Crystal record: B2NP (P-6m2)

The starting structure is that of BN (P6_3/mmc), with 1/2 of the N replaced by P in one ordered arrangement.

VASP relaxed the cell in rev-vdW-DF2, with PBE PAW potentials (B, N, P), a 520 eV cutoff, Gaussian smearing of 0.02 eV. A copy was also relaxed with LDA (GPAW).

Computing times, on virtual CPUs of a shared server
Method | k-points | One run
rev-vdW-DF2 (VASP) | 12×12×5 | not given
LDA (GPAW) | 12×12×5 | 46 s on 2 CPUs
r2SCAN (VASP) | 12×12×5 | not given
One run is the wall time to compute the 4-atom cell from scratch, at fixed geometry with those k-points, plus any analysis of its bands, orbitals and charges, which differs between methods.

A machine-learned potential finds that this structure, once disturbed, distorts and gains at least 343 meV per atom. The formation energy's elemental references include orthorhombic P.

Formation energy (eV/atom): rev-vdW-DF2 gives 0.111, LDA gives 0.088
Volume per atom (Å³): rev-vdW-DF2 gives 12.27, LDA gives 11.76
Bulk modulus (GPa): rev-vdW-DF2 gives 89, LDA gives 98
Shear modulus (GPa): rev-vdW-DF2 gives 43, LDA gives 48
Highest TO phonon at Γ (cm⁻¹): rev-vdW-DF2 gives 1317, LDA gives 1373

It has no band gap in rev-vdW-DF2. The tight-binding model GFN1-xTB disagrees on the shear modulus, giving 16 GPa.

At 0 K, rev-vdW-DF2 finds it unstable, with imaginary vibration at the zone centre (down to 209i cm⁻¹). In rev-vdW-DF2 it is unstable against its elements.

Hexagonal, P-6m2 (No. 187), with a = 2.920 Å, c = 6.648 Å
B 1b (0, 0, 1/2), 1a (0, 0, 0)
N 1d (1/3, 2/3, 1/2)
P 1e (2/3, 1/3, 0)